Relaxed structures: TaTiNb5Pd

A uniaxial stress strained TaTiNb5Pd along [100]. Positive strain is tensile. Indices refer to the conventional cell of the ordered crystal (Immm). On the tetragonal axes of the simpler crystal in which Ti and Ta aren't told apart, [100] is of the type <001>. The atoms and the rest of the lattice relaxed, so that the only stress is the imposed one.

TaTiNb5Pd (Immm), relaxed in BEEF-vdW (VASP):
{"group": "Immm", "cell": {"a": 6.514, "b": 6.546, "c": 6.602}, "sites": [["Nb", "2a", 0, 0, 0], ["Nb", "8k", 0.25, 0.25, 0.25], ["Pd", "2b", 0, 0.5, 0.5], ["Ta", "2c", 0, 0, 0.5], ["Ti", "2d", 0, 0.5, 0]]}

TaTiNb5Pd (Immm), -2.4% uniaxial strain along [100], relaxed in r2SCAN (VASP):
{"group": "Immm", "cell": {"a": 6.323, "b": 6.594, "c": 6.622}, "sites": [["Nb", "2a", 0, 0, 0], ["Nb", "8k", 0.25, 0.25, 0.25], ["Pd", "2b", 0, 0.5, 0.5], ["Ta", "2c", 0, 0, 0.5], ["Ti", "2d", 0, 0.5, 0]]}

TaTiNb5Pd (Immm), -2.4% uniaxial strain along [100], relaxed in PBEsol (VASP):
{"group": "Immm", "cell": {"a": 6.272, "b": 6.519, "c": 6.555}, "sites": [["Nb", "2a", 0, 0, 0], ["Nb", "8k", 0.25, 0.25, 0.25], ["Pd", "2b", 0, 0.5, 0.5], ["Ta", "2c", 0, 0, 0.5], ["Ti", "2d", 0, 0.5, 0]]}

TaTiNb5Pd (Immm), -2.4% uniaxial strain along [100], relaxed in BEEF-vdW (VASP):
{"group": "Immm", "cell": {"a": 6.358, "b": 6.622, "c": 6.656}, "sites": [["Nb", "2a", 0, 0, 0], ["Nb", "8k", 0.25, 0.25, 0.25], ["Pd", "2b", 0, 0.5, 0.5], ["Ta", "2c", 0, 0, 0.5], ["Ti", "2d", 0, 0.5, 0]]}

TaTiNb5Pd (Immm), -1.2% uniaxial strain along [100], relaxed in r2SCAN (VASP):
{"group": "Immm", "cell": {"a": 6.4, "b": 6.55, "c": 6.596}, "sites": [["Nb", "2a", 0, 0, 0], ["Nb", "8k", 0.25, 0.25, 0.25], ["Pd", "2b", 0, 0.5, 0.5], ["Ta", "2c", 0, 0, 0.5], ["Ti", "2d", 0, 0.5, 0]]}

TaTiNb5Pd (Immm), -1.2% uniaxial strain along [100], relaxed in PBEsol (VASP):
{"group": "Immm", "cell": {"a": 6.349, "b": 6.482, "c": 6.529}, "sites": [["Nb", "2a", 0, 0, 0], ["Nb", "8k", 0.25, 0.25, 0.25], ["Pd", "2b", 0, 0.5, 0.5], ["Ta", "2c", 0, 0, 0.5], ["Ti", "2d", 0, 0.5, 0]]}

TaTiNb5Pd (Immm), -1.2% uniaxial strain along [100], relaxed in BEEF-vdW (VASP):
{"group": "Immm", "cell": {"a": 6.436, "b": 6.581, "c": 6.629}, "sites": [["Nb", "2a", 0, 0, 0], ["Nb", "8k", 0.25, 0.25, 0.25], ["Pd", "2b", 0, 0.5, 0.5], ["Ta", "2c", 0, 0, 0.5], ["Ti", "2d", 0, 0.5, 0]]}

TaTiNb5Pd (Immm), +1.2% uniaxial strain along [100], relaxed in r2SCAN (VASP):
{"group": "Immm", "cell": {"a": 6.474, "b": 6.548, "c": 6.556}, "sites": [["Nb", "2a", 0, 0, 0], ["Nb", "8k", 0.25, 0.25, 0.25], ["Pd", "2c", 0, 0, 0.5], ["Ta", "2d", 0, 0.5, 0], ["Ti", "2b", 0, 0.5, 0.5]]}

TaTiNb5Pd (Immm), +1.2% uniaxial strain along [100], relaxed in PBEsol (VASP):
{"group": "Immm", "cell": {"a": 6.421, "b": 6.473, "c": 6.504}, "sites": [["Nb", "2a", 0, 0, 0], ["Nb", "8k", 0.25, 0.25, 0.25], ["Pd", "2c", 0, 0, 0.5], ["Ta", "2d", 0, 0.5, 0], ["Ti", "2b", 0, 0.5, 0.5]]}

TaTiNb5Pd (Immm), +1.2% uniaxial strain along [100], relaxed in BEEF-vdW (VASP):
{"group": "Immm", "cell": {"a": 6.513, "b": 6.575, "c": 6.593}, "sites": [["Nb", "2a", 0, 0, 0], ["Nb", "8k", 0.25, 0.25, 0.25], ["Pd", "2c", 0, 0, 0.5], ["Ta", "2d", 0, 0.5, 0], ["Ti", "2b", 0, 0.5, 0.5]]}

TaTiNb5Pd (Immm), +2.4% uniaxial strain along [100], relaxed in r2SCAN (VASP):
{"group": "Immm", "cell": {"a": 6.439, "b": 6.524, "c": 6.634}, "sites": [["Nb", "2a", 0, 0, 0], ["Nb", "8k", 0.25, 0.25, 0.25], ["Pd", "2c", 0, 0, 0.5], ["Ta", "2d", 0, 0.5, 0], ["Ti", "2b", 0, 0.5, 0.5]]}

TaTiNb5Pd (Immm), +2.4% uniaxial strain along [100], relaxed in PBEsol (VASP):
{"group": "Immm", "cell": {"a": 6.391, "b": 6.447, "c": 6.581}, "sites": [["Nb", "2a", 0, 0, 0], ["Nb", "8k", 0.25, 0.25, 0.25], ["Pd", "2c", 0, 0, 0.5], ["Ta", "2d", 0, 0.5, 0], ["Ti", "2b", 0, 0.5, 0.5]]}

TaTiNb5Pd (Immm), +2.4% uniaxial strain along [100], relaxed in BEEF-vdW (VASP):
{"group": "Immm", "cell": {"a": 6.481, "b": 6.548, "c": 6.671}, "sites": [["Nb", "2a", 0, 0, 0], ["Nb", "8k", 0.25, 0.25, 0.25], ["Pd", "2c", 0, 0, 0.5], ["Ta", "2d", 0, 0.5, 0], ["Ti", "2b", 0, 0.5, 0.5]]}

TaTiNb5Pd (Immm), +2.4% uniaxial strain along [100], other dimensions held, relaxed in r2SCAN (VASP):
{"group": "Immm", "cell": {"a": 6.51, "b": 6.572, "c": 6.634}, "sites": [["Nb", "2a", 0, 0, 0], ["Nb", "8k", 0.25, 0.25, 0.25], ["Pd", "2c", 0, 0, 0.5], ["Ta", "2d", 0, 0.5, 0], ["Ti", "2b", 0, 0.5, 0.5]]}

TaTiNb5Pd (Immm), +2.4% uniaxial strain along [100], other dimensions held, relaxed in PBEsol (VASP):
{"group": "Immm", "cell": {"a": 6.45, "b": 6.501, "c": 6.581}, "sites": [["Nb", "2a", 0, 0, 0], ["Nb", "8k", 0.25, 0.25, 0.25], ["Pd", "2c", 0, 0, 0.5], ["Ta", "2d", 0, 0.5, 0], ["Ti", "2b", 0, 0.5, 0.5]]}

TaTiNb5Pd (Immm), +2.4% uniaxial strain along [100], other dimensions held, relaxed in BEEF-vdW (VASP):
{"group": "Immm", "cell": {"a": 6.546, "b": 6.602, "c": 6.671}, "sites": [["Nb", "2a", 0, 0, 0], ["Nb", "8k", 0.25, 0.25, 0.25], ["Pd", "2c", 0, 0, 0.5], ["Ta", "2d", 0, 0.5, 0], ["Ti", "2b", 0, 0.5, 0.5]]}
